YAgSe2 (P-3m1)

The starting structure is a calculated one from the Alexandria database (agm002185299).

Method
The geometry is from PBEsol (VASP, 520 eV cutoff) under symmetry constraints. Single-point runs followed with the hybrid HSE06 (VASP). Values from the machine-learned potential PET-OMat-S+D3(BJ) and r2SCAN (VASP) follow a separate relaxation.

Computing times, on virtual CPUs of a shared Intel Xeon server
Method | k-points | One run
PBEsol (VASP) | 8×8×4 | 28 s on 1 CPU
r2SCAN (VASP) | 8×8×4 | 95 s on 1 CPU
mTASK (VASP) | 8×8×4 | 9.3 min on 1 CPU
r2SCANh (VASP) | 5×5×3 | 4.6 min on 4 CPUs
HSE06 (VASP) | 5×5×3 | 4.8 min on 4 CPUs
PET-OMat-S+D3(BJ) | n/a | under 1 s on 1 CPU
One run is the wall time to compute the 4-atom cell from scratch, at fixed geometry with those k-points, plus any analysis of its bands, orbitals and charges, which differs between methods.

Structure
The crystal is trigonal (P-3m1). Its primitive cell in fractional coordinates:
a, b, c = 4.02, 4.02, 6.55 Å; α, β, γ = 90°, 90°, 120°
Se 0.3333 0.6667 0.2478
Se 0.6667 0.3333 0.7522
Y 0 0 0.5
Ag 0 0 0

Properties
Band gap (eV): PBEsol gives 0.79, HSE06 gives 1.72, r2SCAN gives 1.49
Formation energy (eV/atom): PBEsol gives −1.200, PET-OMat-S+D3(BJ) gives −1.225, r2SCAN gives −1.419
Volume per atom (Å³): PBEsol gives 22.91, PET-OMat-S+D3(BJ) gives 23.21, r2SCAN gives 24.10
Bulk modulus (GPa): PBEsol gives 68, PET-OMat-S+D3(BJ) gives 67
Harmonic-mean electron mass (m_e): PBEsol gives 0.419, r2SCAN gives 0.632
Harmonic-mean hole mass (m_e): PBEsol gives 0.28, r2SCAN gives 0.35
Shear modulus (GPa): PBEsol gives 22, PET-OMat-S+D3(BJ) gives 21
Debye temperature from elasticity (K): PBEsol gives 219, PET-OMat-S+D3(BJ) gives 215
Highest TO phonon at Γ (cm⁻¹): PBEsol gives 204, PET-OMat-S+D3(BJ) gives 211, r2SCAN gives 206

In PBEsol the gap is indirect; the valence edge is mainly Se p and Ag d; the conduction edge is mainly Y d.

Stability
At 0 K, PBEsol finds no imaginary vibration at the zone centre.